Relaxed structures: TiTe2

Shear strain was applied to TiTe2 between [1-100] and [0001]. The strain is the decrease of the right angle between them, in hundredths of a radian. Only the atoms relaxed in the strained cells.

TiTe2 (P-3m1), relaxed in optB86b-vdW (VASP):
{"group": "P-3m1", "cell": {"a": 3.749, "c": 6.511}, "sites": [["Te", "2d", "1/3", "2/3", 0.2643], ["Ti", "1a", 0, 0, 0]]}

TiTe2 (P-3m1), relaxed in r2SCAN+rVV10+SOC (our DFT code):
{"group": "P-3m1", "cell": {"a": 3.786, "c": 6.598}, "sites": [["Te", "2d", "1/3", "2/3", 0.2568], ["Ti", "1a", 0, 0, 0]]}

TiTe2 (P-3m1), +1.5% shear strain between [1-100] and [0001], relaxed in r2SCAN+D3(BJ) (our DFT code):
{"group": "C2/m", "cell": {"a": 6.549, "b": 3.781, "c": 6.538, "beta": 90.86}, "sites": [["Te", "4i", 0.17, 0.5, 0.2585], ["Ti", "2a", 0, 0, 0]]}

TiTe2 (P-3m1), +1.5% shear strain between [1-100] and [0001], relaxed in rVV10 (our DFT code):
{"group": "C2/m", "cell": {"a": 6.632, "b": 3.829, "c": 6.604, "beta": 90.86}, "sites": [["Te", "4i", 0.17, 0.5, 0.2603], ["Ti", "2a", 0, 0, 0]]}

TiTe2 (P-3m1), +1.5% shear strain between [1-100] and [0001], relaxed in HSE06+D3(BJ) (our DFT code):
{"group": "C2/m", "cell": {"a": 6.388, "b": 3.688, "c": 6.233, "beta": 90.86}, "sites": [["Te", "4i", 0.1697, 0.5, 0.2708], ["Ti", "2a", 0, 0, 0]]}

TiTe2 (P-3m1), +1.5% shear strain between [1-100] and [0001], relaxed in optB88-vdW (SIESTA):
{"group": "C2/m", "cell": {"a": 6.605, "b": 3.813, "c": 6.606, "beta": 90.86}, "sites": [["Te", "4i", 0.1702, 0.5, 0.2596], ["Ti", "2a", 0, 0, 0]]}

TiTe2 (P-3m1), +3% shear strain between [1-100] and [0001], relaxed in r2SCAN+D3(BJ) (our DFT code):
{"group": "C2/m", "cell": {"a": 6.549, "b": 3.781, "c": 6.538, "beta": 91.72}, "sites": [["Te", "4i", 0.1734, 0.5, 0.2584], ["Ti", "2a", 0, 0, 0]]}

TiTe2 (P-3m1), +3% shear strain between [1-100] and [0001], relaxed in rVV10 (our DFT code):
{"group": "C2/m", "cell": {"a": 6.633, "b": 3.829, "c": 6.604, "beta": 91.72}, "sites": [["Te", "4i", 0.1734, 0.5, 0.2603], ["Ti", "2a", 0, 0, 0]]}

TiTe2 (P-3m1), +3% shear strain between [1-100] and [0001], relaxed in HSE06+D3(BJ) (our DFT code):
{"group": "C2/m", "cell": {"a": 6.389, "b": 3.688, "c": 6.234, "beta": 91.72}, "sites": [["Te", "4i", 0.1729, 0.5, 0.2707], ["Ti", "2a", 0, 0, 0]]}

TiTe2 (P-3m1), +3% shear strain between [1-100] and [0001], relaxed in optB88-vdW (SIESTA):
{"group": "C2/m", "cell": {"a": 6.605, "b": 3.813, "c": 6.607, "beta": 91.72}, "sites": [["Te", "4i", 0.1737, 0.5, 0.2597], ["Ti", "2a", 0, 0, 0]]}

TiTe2 (P-3m1), +4.5% shear strain between [1-100] and [0001], relaxed in r2SCAN+D3(BJ) (our DFT code):
{"group": "C2/m", "cell": {"a": 6.55, "b": 3.781, "c": 6.539, "beta": 92.58}, "sites": [["Te", "4i", 0.177, 0.5, 0.2584], ["Ti", "2a", 0, 0, 0]]}

TiTe2 (P-3m1), +4.5% shear strain between [1-100] and [0001], relaxed in rVV10 (our DFT code):
{"group": "C2/m", "cell": {"a": 6.634, "b": 3.829, "c": 6.605, "beta": 92.58}, "sites": [["Te", "4i", 0.177, 0.5, 0.2601], ["Ti", "2a", 0, 0, 0]]}

TiTe2 (P-3m1), +4.5% shear strain between [1-100] and [0001], relaxed in optB86b-vdW (VASP):
{"group": "C2/m", "cell": {"a": 6.496, "b": 3.749, "c": 6.512, "beta": 92.58}, "sites": [["Te", "4i", 0.177, 0.5, 0.2641], ["Ti", "2a", 0, 0, 0]]}

TiTe2 (P-3m1), +4.5% shear strain between [1-100] and [0001], relaxed in r2SCAN+rVV10+SOC (our DFT code):
{"group": "C2/m", "cell": {"a": 6.56, "b": 3.786, "c": 6.599, "beta": 92.58}, "sites": [["Te", "4i", 0.1771, 0.5, 0.2567], ["Ti", "2a", 0, 0, 0]]}

TiTe2 (P-3m1), +4.5% shear strain between [1-100] and [0001], relaxed in HSE06+D3(BJ) (our DFT code):
{"group": "C2/m", "cell": {"a": 6.39, "b": 3.688, "c": 6.235, "beta": 92.58}, "sites": [["Te", "4i", 0.1761, 0.5, 0.2706], ["Ti", "2a", 0, 0, 0]]}

TiTe2 (P-3m1), +4.5% shear strain between [1-100] and [0001], relaxed in optB88-vdW (SIESTA):
{"group": "C2/m", "cell": {"a": 6.606, "b": 3.813, "c": 6.608, "beta": 92.58}, "sites": [["Te", "4i", 0.1771, 0.5, 0.2595], ["Ti", "2a", 0, 0, 0]]}
